Relaxed structures: MgZn3O4

In MgZn3O4, every Mg atom was replaced by Cu or Cd. Each began in the structure of MgZn3O4, and the atoms and the lattice relaxed within its symmetry.

MgZn3O4 (Cm), relaxed in vdW-DF2 (SIESTA):
{"group": "Cm", "cell": {"a": 12.182, "b": 3.353, "c": 5.785, "beta": 118.32}, "sites": [["Mg", "2a", 0.4983, 0, 0.167], ["O", "2a", 0.1867, 0.5, 0.3538], ["O", "2a", 0.1915, 0, 0.8583], ["O", "2a", 0.4412, 0, 0.7777], ["O", "2a", 0.4418, 0.5, 0.2715], ["Zn", "2a", 0.0001, 0, 0.6653], ["Zn", "2a", 0.2504, 0, 0.5808], ["Zn", "2a", 0.2506, 0.5, 0.0862]]}

CuZn3O4 (Cm), relaxed in r2SCAN (VASP):
{"group": "Cm", "cell": {"a": 11.875, "b": 3.203, "c": 5.609, "beta": 117.99}, "sites": [["Cu", "2a", 0.0017, 0.5, 0.1781], ["O", "2a", 0.06, 0.5, 0.8936], ["O", "2a", 0.0603, 0, 0.3947], ["O", "2a", 0.3092, 0, 0.9712], ["O", "2a", 0.3106, 0.5, 0.4722], ["Zn", "2a", 0.2486, 0.5, 0.0787], ["Zn", "2a", 0.2505, 0, 0.5822], ["Zn", "2a", 0.4986, 0.5, 0.6687]]}

CuZn3O4 (Cm), relaxed in PBEsol (Quantum ESPRESSO):
{"group": "Cm", "cell": {"a": 11.851, "b": 3.189, "c": 5.589, "beta": 117.97}, "sites": [["Cu", "2a", 0.0012, 0.5, 0.1775], ["O", "2a", 0.0599, 0.5, 0.8947], ["O", "2a", 0.0603, 0, 0.3938], ["O", "2a", 0.3098, 0, 0.9718], ["O", "2a", 0.3109, 0.5, 0.4724], ["Zn", "2a", 0.2483, 0.5, 0.0787], ["Zn", "2a", 0.2502, 0, 0.5821], ["Zn", "2a", 0.4988, 0.5, 0.6683]]}

CuZn3O4 (Cm), relaxed in vdW-DF2 (SIESTA):
{"group": "Cm", "cell": {"a": 12.298, "b": 3.319, "c": 5.8, "beta": 118.07}, "sites": [["Cu", "2a", 0.4989, 0, 0.1727], ["O", "2a", 0.1894, 0, 0.8527], ["O", "2a", 0.1914, 0.5, 0.3551], ["O", "2a", 0.4394, 0.5, 0.2738], ["O", "2a", 0.4397, 0, 0.7717], ["Zn", "2a", 0.0012, 0, 0.6705], ["Zn", "2a", 0.2493, 0.5, 0.0817], ["Zn", "2a", 0.2514, 0, 0.5823]]}

CdZn3O4 (Cm), relaxed in vdW-DF2 (SIESTA):
{"group": "Cm", "cell": {"a": 12.611, "b": 3.433, "c": 5.97, "beta": 117.84}, "sites": [["Cd", "2a", 0.4978, 0, 0.1681], ["O", "2a", 0.0599, 0.5, 0.8731], ["O", "2a", 0.074, 0, 0.4293], ["O", "2a", 0.2966, 0, 0.9664], ["O", "2a", 0.3121, 0.5, 0.4738], ["Zn", "2a", 0.0003, 0, 0.6643], ["Zn", "2a", 0.2435, 0.5, 0.0765], ["Zn", "2a", 0.2551, 0, 0.5878]]}

CdZn3O4 (Cm), held on the lattice of MgZn3O4, relaxed in vdW-DF2 (SIESTA):
{"group": "Cm", "cell": {"a": 12.185, "b": 3.353, "c": 5.785, "beta": 118.32}, "sites": [["Cd", "2a", 0.4971, 0, 0.8247], ["O", "2a", 0.0579, 0.5, 0.2445], ["O", "2a", 0.0756, 0, 0.7199], ["O", "2a", 0.2939, 0, 0.6232], ["O", "2a", 0.3121, 0.5, 0.1516], ["Zn", "2a", 0.001, 0, 0.3364], ["Zn", "2a", 0.2434, 0.5, 0.4098], ["Zn", "2a", 0.2583, 0, 0.9292]]}
